Cubic Ta12Sn3Au from first principles

Ta12Sn3Au was derived from Ta3Sn (Pm-3n) by replacing 25% of the Sn by Au in an ordered pattern.

Method
Structure relaxed by r2SCAN in a DFT program. Relaxed separately: the hybrid HSE06 and PBEsol.

Computing times, on virtual CPUs of a shared AMD EPYC server
Method | k-points | One run
r2SCAN | 6×6×6 | 1.8 min on 1 CPU
PBEsol | 6×6×6 | 48 s on 1 CPU
r2SCAN+SOC | 6×6×6 | 2.5 min on 12 CPUs
HSE06 | 6×6×6 | 47 s on 16 CPUs
One run is the wall time to compute the 16-atom cell from scratch, at fixed geometry with those k-points, plus any analysis of its bands, orbitals and charges, which differs between methods.

HSE06 tends to make a metal's bands too wide and its moments too large, so a GGA is often nearer to measurement. The density of states is a broadened average over interpolated bands, and can be 20% or more from the value at the Fermi level itself.

Structure
The crystal is cubic (Fm-3). Its primitive cell in POSCAR format:
Ta12Sn3Au
1.0
5.2735 0 5.2735
0 5.2735 5.2735
-5.2735 0 5.2735
Au Sn Ta
1 3 12
Direct
0 0 0
0.5 0 0.5
0.25 0.5 0.75
0.75 0.5 0.25
0.3763 0 0.1271
0.8729 0 0.6237
0.6237 0 0.8729
0.1271 0 0.3763
0.8729 0.7508 0.3763
0.3763 0.7508 0.8729
0.1271 0.2492 0.6237
0.6237 0.2492 0.1271
0.1271 0.4966 0.1271
0.6237 0.5034 0.6237
0.8729 0.5034 0.8729
0.3763 0.4966 0.3763

Stability
At 0 K, PBEsol finds no imaginary vibration at the zone centre. Its r2SCAN energy of mixing from Ta3Sn and Ta3Au in the Pm-3n structure is +20 meV/atom.

Properties
Property | Method and value
Formation energy (eV/atom) | r2SCAN gives −0.054, HSE06 gives −0.092, PBEsol gives −0.061
Volume per atom (Å³) | r2SCAN gives 18.33, HSE06 gives 18.34, PBEsol gives 17.99
Bulk modulus (GPa) | PBEsol gives 198
Density of states within 0.4 eV of E_F (states/eV per atom) | r2SCAN gives 0.99, HSE06 gives 0.81, PBEsol gives 1.06
Shear modulus (GPa) | PBEsol gives 50
Debye temperature from elasticity (K) | PBEsol gives 228

It has no band gap in r2SCAN, and the states at the Fermi level are mainly Ta d. It has none in HSE06 either.